Relaxed structures: TiWO5

In TiWO5, every Ti atom was replaced by V, Sn or Hf. Each began in the structure of TiWO5, and the atoms and the lattice relaxed within its symmetry.

VWO5 (I4mm), unstable to distortion according to a learned potential, relaxed in PBE (VASP):
{"group": "I4mm", "cell": {"a": 5.13, "c": 8.993}, "sites": [["O", "2a", 0, 0, 0.0025], ["O", "8c", 0.2478, 0.2478, 0.2487], ["V", "2a", 0, 0, 0.2034], ["W", "2a", 0, 0, 0.7993]]}

SnWO5 (I4mm), unstable to distortion according to a learned potential, relaxed in PBE (VASP):
{"group": "I4mm", "cell": {"a": 5.342, "c": 9.378}, "sites": [["O", "2a", 0, 0, 0.9909], ["O", "8c", 0.2408, 0.2408, 0.7511], ["Sn", "2a", 0, 0, 0.2068], ["W", "2a", 0, 0, 0.7981]]}

HfWO5 (I4mm), held on the lattice of TiWO5, relaxed in PBE (VASP):
{"group": "I4mm", "cell": {"a": 5.175, "c": 9.29}, "sites": [["Hf", "2a", 0, 0, 0.2002], ["O", "2a", 0, 0, 0.9942], ["O", "8c", 0.2414, 0.2414, 0.7509], ["W", "2a", 0, 0, 0.8022]]}
